Computed properties of Mg2BePAs (P3m1)

Mg2BePAs was modelled from Mg2ZnPAs (P3m1; itself made from Mg2ZnAs2 by substitution) by replacing Zn by Be.

Method
Structure relaxed by PBE in the program VASP. Relaxed separately: the machine-learned potential PET-OMAD-S.

Computing times, on virtual CPUs of a shared server
Method | k-points | One run
PBE (VASP) | 11×11×6 | 49 s on 1 CPU
PET-OMAD-S | n/a | under 1 s on 1 CPU
One run is the wall time to compute the 5-atom cell from scratch, at fixed geometry with those k-points, plus any analysis of its bands, orbitals and charges, which differs between methods.

The formation energy's elemental references include orthorhombic P.

Structure
The crystal is trigonal (P3m1). Its primitive cell in extended XYZ format, in Å:
5
Lattice="3.9797 0 0 -1.9898 3.4465 0 0 0 6.5618" pbc="T T T"
Mg 0 0 6.483
Mg 1.99 1.149 4.157
P 0 2.298 4.975
Be 0 2.298 2.444
As 1.99 1.149 1.626

Properties
Property | PBE | PET-OMAD-S
Band gap (eV) | 1.07 | n/a
Formation energy (eV/atom) | −0.435 | −0.435
Volume per atom (Å³) | 18.00 | 17.61
Bulk modulus (GPa) | n/a | 66
Highest TO phonon at Γ (cm⁻¹) | 386 | 392

In PBE the gap is indirect; the valence edge is mainly As p and P p; the conduction edge is mainly Mg s and Be p.

Stability
At 0 K, PBE finds no imaginary vibration at the zone centre.